Relaxed structures: HfTi3O8

Hydrostatic pressure was applied to HfTi3O8. The atoms and the lattice relaxed at each pressure.

HfTi3O8 (C222), at 4 GPa, relaxed in PBEsol (GPAW):
{"group": "C222", "cell": {"a": 5.394, "b": 9.711, "c": 5.401}, "sites": [["Hf", "2c", 0, 0.5, 0.5], ["O", "4g", 0, 0.2099, 0], ["O", "4h", 0, 0.2849, 0.5], ["O", "8l", 0.2429, 0.0473, 0.7596], ["Ti", "2a", 0, 0, 0], ["Ti", "4k", 0.25, 0.25, 0.7551]]}

HfTi3O8 (C222), at 8 GPa, relaxed in PBEsol (GPAW):
{"group": "C222", "cell": {"a": 5.379, "b": 9.567, "c": 5.388}, "sites": [["Hf", "2c", 0, 0.5, 0.5], ["O", "4g", 0, 0.2116, 0], ["O", "4h", 0, 0.2826, 0.5], ["O", "8l", 0.243, 0.0455, 0.7596], ["Ti", "2a", 0, 0, 0], ["Ti", "4k", 0.25, 0.25, 0.7552]]}

HfTi3O8 (C222), at 12 GPa, relaxed in PBEsol (GPAW):
{"group": "C222", "cell": {"a": 5.367, "b": 9.422, "c": 5.377}, "sites": [["Hf", "2c", 0, 0.5, 0.5], ["O", "4g", 0, 0.2135, 0], ["O", "4h", 0, 0.2801, 0.5], ["O", "8l", 0.2432, 0.0436, 0.7597], ["Ti", "2a", 0, 0, 0], ["Ti", "4k", 0.25, 0.25, 0.7552]]}

HfTi3O8 (C222), at 16 GPa, relaxed in PBEsol (GPAW):
{"group": "C222", "cell": {"a": 5.358, "b": 9.276, "c": 5.369}, "sites": [["Hf", "2c", 0, 0.5, 0.5], ["O", "4g", 0, 0.2155, 0], ["O", "4h", 0, 0.2775, 0.5], ["O", "8l", 0.2433, 0.0415, 0.7597], ["Ti", "2a", 0, 0, 0], ["Ti", "4k", 0.25, 0.25, 0.7553]]}
